Crystal record: ZrNbAg2 (Amm2)

ZrNbAg2 was derived from ZrNbCu2 (Pm; itself made from CuZr by substitution) by replacing Cu by Ag.

Method
The geometry is from r2SCAN (VASP, 500 eV cutoff) under symmetry constraints. Values from PBE (VASP) and the machine-learned potential PET-OMat-S follow a separate relaxation.

Computing times, on virtual CPUs of a shared server
Method | k-points | One run
r2SCAN (VASP) | 12×9×12 | 3.1 min on 4 CPUs
PBE (VASP) | 12×9×12 | 3.5 min on 1 CPU
PET-OMat-S | n/a | under 1 s on 1 CPU
One run is the wall time to compute the 4-atom cell from scratch, at fixed geometry with those k-points, plus any analysis of its bands, orbitals and charges, which differs between methods.

The cell's proportions changed by 29% as it relaxed. The density of states is a broadened average over interpolated bands, and can be 20% or more from the value at the Fermi level itself. The Fermi velocity is from interpolated bands, which at times puts it 10 to 20% too low.

Structure
The crystal is orthorhombic (Amm2). Its primitive cell in extended XYZ format, in Å:
4
Lattice="2.7346 0 -0.0277 0 4.7017 0 -1.3088 0 5.7922" pbc="T T T"
Ag -0.647 2.351 3.626
Ag 2.072 0 2.093
Zr 0.733 0 4.91
Nb 0.693 2.351 0.901

Stability
At 0 K, PET-OMat-S finds no imaginary vibration in a supercell of 64 atoms. In r2SCAN it is unstable against its elements.

Properties
Property | Method and value
Formation energy (eV/atom) | r2SCAN gives 0.166, PBE gives 0.147, PET-OMat-S gives 0.129
Volume per atom (Å³) | r2SCAN gives 18.58, PBE gives 18.86, PET-OMat-S gives 18.84
Bulk modulus (GPa) | PET-OMat-S gives 119
Density of states at E_F (states/eV per atom) | r2SCAN gives 0.87, PBE gives 1.00
Mean Fermi velocity (10⁵ m/s) | r2SCAN gives 3.5, PBE gives 3.0

It has no band gap in r2SCAN, and the states at the Fermi level are mainly Nb d and Zr d.